Crystal record: Rb2PdH4 (I4/mmm)

The starting structure is a calculated one from the Alexandria database (agm002153499).

HSE06: hybrid DFT (our DFT code), gave the structure
r2SCAN: meta-GGA DFT (our DFT code), relaxed for itself
SevenNet-0: machine-learned potential, relaxed for itself
LAK: meta-GGA DFT (VASP), at the HSE06 geometry

Computing times, on virtual CPUs of a shared AMD EPYC server
Method | k-points | One run
HSE06 (our DFT code) | 6×6×6 | 56 s on 2 CPUs
HSE06 (VASP) | 3×3×3 | not given
r2SCAN (our DFT code) | 6×6×6 | 32 s on 1 CPU
LAK (VASP) | 6×6×6 | not given
HISS (our DFT code) | 3×3×3 | 26 s on 1 CPU
SevenNet-0 | n/a | under 1 s on 1 CPU
One run is the wall time to compute the 7-atom cell from scratch, at fixed geometry with those k-points, plus any analysis of its bands, orbitals and charges, which differs between methods. Semilocal runs correct the energies, forces and stresses of HSE06 (VASP) and HISS (our DFT code) for a coarse k-mesh, and a single run's time leaves them out.

data_Rb2PdH4
_symmetry_space_group_name_H-M 'I4/mmm'
_symmetry_Int_Tables_number 139
_cell_length_a 6.144
_cell_length_b 6.144
_cell_length_c 8.063
_cell_angle_alpha 90
_cell_angle_beta 90
_cell_angle_gamma 90
loop_
_atom_site_label
_atom_site_fract_x
_atom_site_fract_y
_atom_site_fract_z
H1 0.1896 0.1896 0
Rb1 0 0.5 0.25
Pd1 0 0 0

Rb has 8 H at 3.01 Å.

Property | Method and value
Band gap (eV) | HSE06 gives 3.81, r2SCAN gives 2.95, LAK gives 2.80
Formation energy (eV/atom) | HSE06 gives −0.354, r2SCAN gives −0.346, SevenNet-0 gives −0.323
Volume per atom (Å³) | HSE06 gives 21.74, r2SCAN gives 21.29, SevenNet-0 gives 22.13
Bulk modulus (GPa) | SevenNet-0 gives 11
Harmonic-mean electron mass (m_e) | r2SCAN gives 0.792
Shear modulus (GPa) | SevenNet-0 gives 5
Debye temperature from elasticity (K) | SevenNet-0 gives 148
Highest TO phonon at Γ (cm⁻¹) | HSE06 gives 1871, r2SCAN gives 1867, SevenNet-0 gives 1743

In HSE06 the gap is nearly direct.

At 0 K, HSE06 finds no imaginary vibration at the zone centre.